Relaxed structures: Zr4Al2CS

In Zr4Al2CS, one C atom in 4 was replaced by B, N or P. All runs used one cell of 32 atoms, in which the atoms and the lattice relaxed.

Zr4Al2CS (P-3m1), relaxed in PBEsol (VASP):
{"group": "P-3m1", "cell": {"a": 3.337, "c": 14.893}, "sites": [["Al", "2d", "1/3", "2/3", 0.2401], ["C", "1a", 0, 0, 0], ["S", "1b", 0, 0, 0.5], ["Zr", "2d", "1/3", "2/3", 0.6089], ["Zr", "2d", "1/3", "2/3", 0.9161]]}

B substituting for C in Zr4Al2CS (P-3m1), 1 in 4, relaxed in PBEsol (VASP):
{"group": "P-3m1", "cell": {"a": 6.756, "c": 14.696}, "sites": [["Al", "2d", "1/3", "2/3", 0.2432], ["Al", "6i", 0.17, 0.34, 0.758], ["B", "1a", 0, 0, 0], ["C", "3e", 0, 0.5, 0], ["S", "1b", 0, 0, 0.5], ["S", "3f", 0, 0.5, 0.5], ["Zr", "2d", "1/3", "2/3", 0.604], ["Zr", "2d", "1/3", "2/3", 0.9163], ["Zr", "6i", 0.1666, 0.3332, 0.3944], ["Zr", "6i", 0.1697, 0.3395, 0.0861]]}

N substituting for C in Zr4Al2CS (P-3m1), 1 in 4, relaxed in PBEsol (VASP):
{"group": "P-3m1", "cell": {"a": 6.628, "c": 14.977}, "sites": [["Al", "2d", "1/3", "2/3", 0.2383], ["Al", "6i", 0.164, 0.328, 0.7611], ["C", "3e", 0, 0.5, 0], ["N", "1a", 0, 0, 0], ["S", "1b", 0, 0, 0.5], ["S", "3f", 0, 0.5, 0.5], ["Zr", "2d", "1/3", "2/3", 0.6123], ["Zr", "2d", "1/3", "2/3", 0.9154], ["Zr", "6i", 0.1661, 0.3321, 0.0829], ["Zr", "6i", 0.1668, 0.3335, 0.3889]]}

P substituting for C in Zr4Al2CS (P-3m1), 1 in 4, relaxed in PBEsol (VASP):
{"group": "P-3m1", "cell": {"a": 6.808, "c": 14.639}, "sites": [["Al", "2d", "1/3", "2/3", 0.2468], ["Al", "6i", 0.1714, 0.3427, 0.7574], ["C", "3e", 0, 0.5, 0], ["P", "1a", 0, 0, 0], ["S", "1b", 0, 0, 0.5], ["S", "3f", 0, 0.5, 0.5], ["Zr", "2d", "1/3", "2/3", 0.6039], ["Zr", "2d", "1/3", "2/3", 0.9156], ["Zr", "6i", 0.1662, 0.3323, 0.394], ["Zr", "6i", 0.1767, 0.3533, 0.0898]]}
